Relaxed structures: GeSi5

One point defect at a time was put into GeSi5: Ge-on-Si antisite (site 2 of 5); Si vacancy (site 3 of 5); Ge vacancy. The perfect cell has 48 atoms. Its lattice was held, and the atoms relaxed.

GeSi5 (P63mc), relaxed in PBEsol (GPAW):
{"group": "P6_3mc", "cell": {"a": 3.857, "c": 19.128}, "sites": [["Ge", "2b", "1/3", "2/3", 0.9788], ["Si", "2b", "1/3", "2/3", 0.1876], ["Si", "2b", "1/3", "2/3", 0.3117], ["Si", "2b", "1/3", "2/3", 0.5228], ["Si", "2b", "1/3", "2/3", 0.6465], ["Si", "2b", "1/3", "2/3", 0.8525]]}

A neutral Ge-on-Si antisite (site 2 of 5) in GeSi5 (P63mc), 48-atom cell, relaxed in PBEsol (GPAW):
{"group": "P3m1", "cell": {"a": 7.714, "c": 19.128}, "sites": [["Ge", "1a", 0, 0, 0.8529], ["Ge", "1a", 0, 0, 0.9811], ["Ge", "1c", "2/3", "1/3", 0.4786], ["Ge", "3d", 0.1666, 0.3331, 0.4788], ["Ge", "3d", 0.5, 0.0001, 0.9788], ["Si", "1a", 0, 0, 0.1875], ["Si", "1a", 0, 0, 0.3116], ["Si", "1a", 0, 0, 0.523], ["Si", "1a", 0, 0, 0.6467], ["Si", "1c", "2/3", "1/3", 0.0229], ["Si", "1c", "2/3", "1/3", 0.1466], ["Si", "1c", "2/3", "1/3", 0.3525], ["Si", "1c", "2/3", "1/3", 0.6874], ["Si", "1c", "2/3", "1/3", 0.8115], ["Si", "3d", 0, 0.5, 0.3119], ["Si", "3d", 0.0001, 0.5, 0.8524], ["Si", "3d", 0.1666, 0.3331, 0.3525], ["Si", "3d", 0.1669, 0.3339, 0.1469], ["Si", "3d", 0.167, 0.334, 0.6872], ["Si", "3d", 0.1672, 0.3344, 0.0233], ["Si", "3d", 0.1688, 0.3375, 0.811], ["Si", "3d", 0.5, 0.0001, 0.5225], ["Si", "3d", 0.5001, 0.0001, 0.1879], ["Si", "3d", 0.5001, 0.0002, 0.6461]]}

A neutral Ge-on-Si antisite (site 2 of 5) in GeSi5 (P63mc), 48-atom cell, relaxed in r2SCAN (VASP):
{"group": "P3m1", "cell": {"a": 7.707, "c": 19.12}, "sites": [["Ge", "1a", 0, 0, 0.8529], ["Ge", "1a", 0, 0, 0.981], ["Ge", "1c", "2/3", "1/3", 0.4787], ["Ge", "3d", 0.1666, 0.3332, 0.4788], ["Ge", "3d", 0.5, 0, 0.9788], ["Si", "1a", 0, 0, 0.1876], ["Si", "1a", 0, 0, 0.3117], ["Si", "1a", 0, 0, 0.5227], ["Si", "1a", 0, 0, 0.6465], ["Si", "1c", "2/3", "1/3", 0.0227], ["Si", "1c", "2/3", "1/3", 0.1464], ["Si", "1c", "2/3", "1/3", 0.3527], ["Si", "1c", "2/3", "1/3", 0.6875], ["Si", "1c", "2/3", "1/3", 0.8116], ["Si", "3d", 0.0001, 0.5001, 0.8526], ["Si", "3d", 0.1666, 0.3332, 0.3527], ["Si", "3d", 0.1669, 0.3338, 0.1467], ["Si", "3d", 0.167, 0.3339, 0.6873], ["Si", "3d", 0.1671, 0.3343, 0.0231], ["Si", "3d", 0.1686, 0.3372, 0.8111], ["Si", "3d", 0.5, 0, 0.3119], ["Si", "3d", 0.5, 0.0001, 0.5224], ["Si", "3d", 0.5001, 0.0001, 0.1879], ["Si", "3d", 0.5001, 0.0002, 0.646]]}

A neutral Si vacancy (site 3 of 5) in GeSi5 (P63mc), 48-atom cell, relaxed in PBEsol (GPAW) (doubtful: the cell, or its vacuum, may be too small for this result):
47
Lattice="3.8571 -6.6806 0 -7.7141 0 0 0 0 -19.1276" pbc="T T T"
Ge -3.786 -4.407 -18.752
Ge -5.701 -1.059 -18.719
Ge 0.088 -4.352 -18.623
Ge -1.801 -1.08 -18.623
Si -3.717 -4.367 -16.351
Si -5.574 -0.986 -16.308
Si 0.172 -4.222 -16.161
Si -1.647 -1.072 -16.161
Si 2.069 -5.481 -15.583
Si -1.769 -5.424 -15.559
Si -3.658 -2.152 -15.559
Si 0.343 -2.023 -15.148
Si 2.058 -5.487 -13.259
Si -2.02 -5.686 -13.239
Si -4.01 -2.239 -13.239
Si -6.177 -1.334 -12.857
Si -3.807 -4.42 -12.333
Si 0.009 -5.265 -12.161
Si -2.632 -0.691 -12.161
Si -6.003 -1.233 -10.312
Si -3.91 -4.479 -9.982
Si -0.091 -4.589 -9.947
Si -2.096 -1.117 -9.947
Ge -0.143 -2.304 -9.256
Ge -2.041 -5.733 -9.22
Ge -4.062 -2.233 -9.22
Ge 1.886 -5.586 -9.089
Si -2 -5.636 -6.772
Si -0.068 -2.26 -6.801
Si -3.957 -2.246 -6.772
Si 1.894 -5.582 -6.691
Si -0.069 -4.483 -5.991
Si -1.993 -1.15 -5.991
Si -3.886 -4.465 -5.947
Si -5.865 -1.154 -5.94
Si -3.839 -4.438 -3.55
Si 0.006 -4.443 -3.603
Si -5.774 -1.101 -3.564
Si -1.92 -1.105 -3.603
Si 1.934 -5.558 -2.781
Si -1.898 -5.549 -2.772
Si -3.83 -2.201 -2.772
Si 0.011 -2.215 -2.804
Si -1.826 -5.501 -0.397
Si 1.975 -5.535 -0.386
Si -3.753 -2.163 -0.397
Si 0.084 -2.173 -0.441

A neutral Si vacancy (site 3 of 5) in GeSi5 (P63mc), 48-atom cell, relaxed in r2SCAN (VASP) (doubtful: the cell, or its vacuum, may be too small for this result):
47
Lattice="3.8537 -6.6748 0 -7.7074 0 0 0 0 -19.1196" pbc="T T T"
Ge -3.78 -4.402 -18.739
Ge -5.695 -1.058 -18.715
Ge 0.087 -4.353 -18.628
Ge -1.805 -1.077 -18.628
Si -3.719 -4.367 -16.343
Si -5.581 -0.992 -16.311
Si 0.164 -4.241 -16.168
Si -1.669 -1.067 -16.168
Si 2.063 -5.478 -15.566
Si -1.776 -5.429 -15.551
Si -3.668 -2.153 -15.551
Si 0.324 -2.032 -15.177
Si -2.005 -5.671 -13.23
Si 2.059 -5.481 -13.246
Si -3.991 -2.23 -13.23
Si -6.147 -1.319 -12.824
Si -3.8 -4.413 -12.333
Si 0.021 -5.257 -12.154
Si -2.62 -0.682 -12.154
Si -6.003 -1.235 -10.266
Si -3.91 -4.477 -9.981
Si -0.09 -4.587 -9.944
Si -2.095 -1.114 -9.944
Ge -2.041 -5.716 -9.21
Ge -0.154 -2.308 -9.248
Ge -4.049 -2.239 -9.21
Ge 1.882 -5.583 -9.086
Si -1.994 -5.626 -6.768
Si -0.069 -2.259 -6.797
Si -3.947 -2.243 -6.768
Si 1.895 -5.575 -6.696
Si -0.062 -4.478 -5.983
Si -1.987 -1.144 -5.983
Si -3.882 -4.461 -5.947
Si -5.856 -1.151 -5.947
Si -3.835 -4.434 -3.555
Si 0.007 -4.438 -3.597
Si -5.77 -1.101 -3.57
Si -1.917 -1.104 -3.597
Si 1.936 -5.552 -2.779
Si -1.897 -5.544 -2.774
Si -3.828 -2.2 -2.774
Si 0.013 -2.212 -2.796
Si -1.83 -5.498 -0.4
Si 1.979 -5.527 -0.387
Si -3.754 -2.164 -0.4
Si 0.083 -2.171 -0.432

A neutral Ge vacancy in GeSi5 (P63mc), 48-atom cell, relaxed in PBEsol (GPAW) (doubtful: the cells may differ in a second way, such as a distortion that only some of them made, so their differences needn't come from the stated change):
{"group": "P3m1", "cell": {"a": 7.714, "c": 19.128}, "sites": [["Ge", "1c", "2/3", "1/3", 0.4794], ["Ge", "3d", 0.0054, 0.5027, 0.9808], ["Ge", "3d", 0.1673, 0.3346, 0.4786], ["Si", "1a", 0, 0, 0.1866], ["Si", "1a", 0, 0, 0.3109], ["Si", "1a", 0, 0, 0.5231], ["Si", "1a", 0, 0, 0.6473], ["Si", "1a", 0, 0, 0.8735], ["Si", "1c", "2/3", "1/3", 0.0203], ["Si", "1c", "2/3", "1/3", 0.1439], ["Si", "1c", "2/3", "1/3", 0.3503], ["Si", "1c", "2/3", "1/3", 0.6895], ["Si", "1c", "2/3", "1/3", 0.8134], ["Si", "3d", 0.0005, 0.5002, 0.3081], ["Si", "3d", 0.0009, 0.5005, 0.5251], ["Si", "3d", 0.0018, 0.5009, 0.6503], ["Si", "3d", 0.0026, 0.5013, 0.182], ["Si", "3d", 0.1465, 0.293, 0.0131], ["Si", "3d", 0.1627, 0.3254, 0.8188], ["Si", "3d", 0.1638, 0.3276, 0.1394], ["Si", "3d", 0.1643, 0.3286, 0.6926], ["Si", "3d", 0.1675, 0.3349, 0.3511], ["Si", "3d", 0.5004, 0.0008, 0.8546]]}
